Relaxed structures: Hf3TiO8

In Hf3TiO8, every Ti atom was replaced by Zr or Sn. Each began in the structure of Hf3TiO8, and the atoms and the lattice relaxed within its symmetry.

Hf3TiO8 (P-43m), relaxed in LDA (GPAW):
{"group": "P-43m", "cell": {"a": 4.984}, "sites": [["Hf", "3c", 0, 0.5, 0.5], ["O", "4e", 0.2143, 0.2143, 0.2143], ["O", "4e", 0.2904, 0.2904, 0.7096], ["Ti", "1a", 0, 0, 0]]}

Hf3TiO8 (P-43m), relaxed in TM (VASP):
{"group": "P-43m", "cell": {"a": 5.038}, "sites": [["Hf", "3c", 0, 0.5, 0.5], ["O", "4e", 0.215, 0.215, 0.215], ["O", "4e", 0.291, 0.291, 0.709], ["Ti", "1a", 0, 0, 0]]}

Hf3ZrO8 (P-43m), unstable to distortion according to a learned potential, relaxed in r2SCAN (VASP):
{"group": "P-43m", "cell": {"a": 5.069}, "sites": [["Hf", "3c", 0, 0.5, 0.5], ["O", "4e", 0.2317, 0.2317, 0.2317], ["O", "4e", 0.2764, 0.2764, 0.7236], ["Zr", "1a", 0, 0, 0]]}

Hf3ZrO8 (P-43m), unstable to distortion according to a learned potential, relaxed in PBEsol (VASP):
{"group": "P-43m", "cell": {"a": 5.052}, "sites": [["Hf", "3c", 0, 0.5, 0.5], ["O", "4e", 0.2325, 0.2325, 0.2325], ["O", "4e", 0.2749, 0.2749, 0.7251], ["Zr", "1a", 0, 0, 0]]}

Hf3ZrO8 (P-43m), unstable to distortion according to a learned potential, relaxed in LDA (GPAW):
{"group": "P-43m", "cell": {"a": 5.018}, "sites": [["Hf", "3c", 0, 0.5, 0.5], ["O", "4e", 0.2311, 0.2311, 0.2311], ["O", "4e", 0.275, 0.275, 0.725], ["Zr", "1a", 0, 0, 0]]}
